Relaxed structures: Hf2Ta2C3

Films of Hf2Ta2C3 with (001) faces were cut to different thicknesses. Each has the bulk's composition, and bare surfaces. Indices refer to the conventional cell of the ordered crystal (C2/m). The in-plane lattice was held at the bulk's, and all atoms relaxed.

Hf2Ta2C3 (C2/m), relaxed in r2SCAN+SOC:
{"group": "C2/m", "cell": {"a": 10.807, "b": 3.223, "c": 5.481, "beta": 103.7}, "sites": [["C", "2a", 0, 0, 0], ["C", "4i", 0.2495, 0.5, 0.2518], ["Hf", "4i", 0.1204, 0.5, 0.8625], ["Ta", "4i", 0.1378, 0, 0.3571]]}

The (001) surface of Hf2Ta2C3 (C2/m), 5.3 Å film, relaxed in r2SCAN:
7
Lattice="5.6442 0.0032 0 -0.9229 3.0898 0 0 0 16.798" pbc="T T F"
Ta 2.176 0.65 6.615
C 2.98 2.573 6.986
Hf 4.964 1.483 7.61
C 1.217 0.364 8.399
Hf 2.191 2.337 9.188
C 4.175 1.247 9.812
Ta 0.258 0.077 10.183

The (001) surface of Hf2Ta2C3 (C2/m), 5.3 Å film, relaxed in PBEsol:
7
Lattice="5.5992 -0.0005 0 -0.9175 3.0717 0 0 0 16.798" pbc="T T F"
Ta 2.166 0.647 6.618
C 2.967 2.559 6.984
Hf 4.925 1.471 7.628
C 1.207 0.361 8.399
Hf 2.171 2.321 9.17
C 4.129 1.233 9.814
Ta 0.249 0.074 10.18

The (001) surface of Hf2Ta2C3 (C2/m), 5.3 Å film, relaxed in r2SCAN+SOC:
7
Lattice="5.6392 0.0022 0 -0.9226 3.0888 0 0 0 16.798" pbc="T T F"
Ta 2.176 0.65 6.615
C 2.979 2.572 6.986
Hf 4.96 1.481 7.612
C 1.216 0.363 8.399
Hf 2.189 2.336 9.186
C 4.169 1.245 9.812
Ta 0.256 0.076 10.183

The (001) surface of Hf2Ta2C3 (C2/m), 10.6 Å film, relaxed in r2SCAN:
14
Lattice="5.6442 0.0032 0 -0.9229 3.0898 0 0 0 22.1057" pbc="T T F"
Ta 2.151 0.643 6.618
C 2.962 2.567 6.966
Hf 4.913 1.467 7.655
C 1.187 0.354 8.368
Hf 2.124 2.317 9.211
C 4.098 1.224 9.72
Ta 0.204 0.061 10.285
Ta 3.447 1.03 11.82
C 4.274 2.959 12.386
Hf 0.605 1.863 12.894
C 2.465 0.736 13.737
Hf 3.46 2.716 14.45
C -0.234 1.613 15.139
Ta 1.5 0.448 15.488

The (001) surface of Hf2Ta2C3 (C2/m), 10.6 Å film, relaxed in PBEsol:
14
Lattice="5.5992 -0.0005 0 -0.9175 3.0717 0 0 0 22.1057" pbc="T T F"
Ta 2.155 0.644 6.628
C 2.961 2.557 6.982
Hf 4.896 1.462 7.683
C 1.193 0.356 8.382
Hf 2.123 2.307 9.199
C 4.075 1.217 9.729
Ta 0.216 0.064 10.296
Ta 3.406 1.017 11.809
C 4.228 2.936 12.377
Hf 0.581 1.847 12.906
C 2.429 0.725 13.723
Hf 3.408 2.691 14.423
C -0.257 1.596 15.124
Ta 1.467 0.438 15.478

The (001) surface of Hf2Ta2C3 (C2/m), 10.6 Å film, relaxed in r2SCAN+SOC:
14
Lattice="5.6392 0.0022 0 -0.9226 3.0888 0 0 0 22.1057" pbc="T T F"
Ta 2.154 0.643 6.619
C 2.963 2.567 6.969
Hf 4.911 1.467 7.66
C 1.187 0.354 8.369
Hf 2.122 2.316 9.212
C 4.095 1.223 9.721
Ta 0.205 0.061 10.286
Ta 3.443 1.028 11.819
C 4.27 2.958 12.385
Hf 0.603 1.862 12.894
C 2.461 0.735 13.736
Hf 3.454 2.714 14.446
C -0.238 1.611 15.137
Ta 1.494 0.446 15.487

The (001) surface of Hf2Ta2C3 (C2/m), 15.9 Å film, relaxed in r2SCAN:
21
Lattice="5.6442 0.0032 0 -0.9229 3.0898 0 0 0 27.4134" pbc="T T F"
Ta 2.122 0.634 6.612
C 2.936 2.56 6.956
Hf 4.882 1.458 7.643
C 1.16 0.346 8.359
Hf 2.097 2.309 9.202
C 4.079 1.218 9.711
Ta 0.172 0.052 10.28
Ta 3.408 1.018 11.809
C 4.249 2.952 12.37
Hf 0.549 1.847 12.965
C 2.434 0.727 13.707
Hf 3.397 2.697 14.448
C -0.303 1.592 15.044
Ta 1.461 0.436 15.605
Ta 4.696 1.403 17.134
C 0.79 0.236 17.703
Hf 1.848 2.235 18.212
C 3.709 1.108 19.054
Hf 4.708 3.089 19.77
C 1.01 1.984 20.457
Ta 2.747 0.82 20.801

The (001) surface of Hf2Ta2C3 (C2/m), 15.9 Å film, relaxed in PBEsol:
21
Lattice="5.5992 -0.0005 0 -0.9175 3.0717 0 0 0 27.4134" pbc="T T F"
Ta 2.142 0.64 6.63
C 2.952 2.555 6.981
Hf 4.881 1.458 7.68
C 1.183 0.353 8.383
Hf 2.115 2.304 9.198
C 4.072 1.216 9.73
Ta 0.202 0.06 10.299
Ta 3.386 1.011 11.808
C 4.217 2.932 12.373
Hf 0.547 1.836 12.98
C 2.414 0.721 13.707
Hf 3.364 2.678 14.434
C -0.306 1.582 15.04
Ta 1.443 0.431 15.605
Ta 4.627 1.382 17.115
C 0.757 0.226 17.684
Hf 1.797 2.21 18.216
C 3.646 1.089 19.031
Hf 4.629 3.056 19.734
C 0.959 1.959 20.433
Ta 2.686 0.802 20.783

The (001) surface of Hf2Ta2C3 (C2/m), 15.9 Å film, relaxed in r2SCAN+SOC:
21
Lattice="5.6392 0.0022 0 -0.9226 3.0888 0 0 0 27.4134" pbc="T T F"
Ta 2.129 0.636 6.615
C 2.941 2.561 6.96
Hf 4.884 1.459 7.65
C 1.163 0.347 8.362
Hf 2.099 2.309 9.203
C 4.078 1.218 9.714
Ta 0.177 0.053 10.282
Ta 3.405 1.017 11.809
C 4.245 2.95 12.37
Hf 0.549 1.846 12.967
C 2.432 0.726 13.707
Hf 3.393 2.696 14.446
C -0.304 1.591 15.044
Ta 1.459 0.436 15.604
Ta 4.687 1.4 17.131
C 0.786 0.235 17.7
Hf 1.842 2.232 18.211
C 3.701 1.105 19.051
Hf 4.696 3.085 19.764
C 1.001 1.981 20.453
Ta 2.735 0.817 20.798
